Relaxed structures: K2PdSe2

In K2PdSe2, a fraction x of the Se atoms was replaced by Te. Every composition used one cell of 10 atoms with 4 of these sites, and the atoms and the lattice relaxed.

K2PdSe2 (Immm), relaxed in r2SCAN+D3(BJ):
{"group": "Immm", "cell": {"a": 3.75, "b": 7.345, "c": 9.551}, "sites": [["K", "4i", 0, 0, 0.3035], ["Pd", "2b", 0, 0.5, 0.5], ["Se", "4g", 0, 0.2232, 0]]}

K4Pd2TeSe3 (Cm), relaxed in PBEsol:
{"group": "Cm", "cell": {"a": 8.346, "b": 9.83, "c": 7.627, "beta": 117.39}, "sites": [["K", "4b", 0.0054, 0.3051, 0.9958], ["K", "4b", 0.0094, 0.2975, 0.5096], ["Pd", "2a", 0.4907, 0.5, 0.2509], ["Pd", "2a", 0.4922, 0.5, 0.7417], ["Se", "2a", 0.2113, 0, 0.6062], ["Se", "2a", 0.2691, 0.5, 0.3852], ["Se", "2a", 0.2817, 0.5, 0.8902], ["Te", "2a", 0.2252, 0, 0.1151]]}

K4Pd2Te3Se (Cm), relaxed in r2SCAN:
{"group": "Cm", "cell": {"a": 8.776, "b": 10.151, "c": 7.912, "beta": 117.03}, "sites": [["K", "4b", 0.0018, 0.2954, 0.996], ["K", "4b", 0.0074, 0.3038, 0.5113], ["Pd", "2a", 0.493, 0.5, 0.751], ["Pd", "2a", 0.4941, 0.5, 0.2408], ["Se", "2a", 0.2834, 0.5, 0.8906], ["Te", "2a", 0.2127, 0, 0.6067], ["Te", "2a", 0.226, 0, 0.1126], ["Te", "2a", 0.2725, 0.5, 0.3837]]}

K4Pd2Te3Se (Cm), relaxed in PBEsol:
{"group": "Cm", "cell": {"a": 8.617, "b": 10.12, "c": 7.862, "beta": 117.37}, "sites": [["K", "4b", 0.0022, 0.2945, 0.9964], ["K", "4b", 0.0073, 0.3025, 0.5111], ["Pd", "2a", 0.4924, 0.5, 0.7508], ["Pd", "2a", 0.4937, 0.5, 0.2406], ["Se", "2a", 0.283, 0.5, 0.8905], ["Te", "2a", 0.2138, 0, 0.6073], ["Te", "2a", 0.2275, 0, 0.1132], ["Te", "2a", 0.2705, 0.5, 0.3827]]}
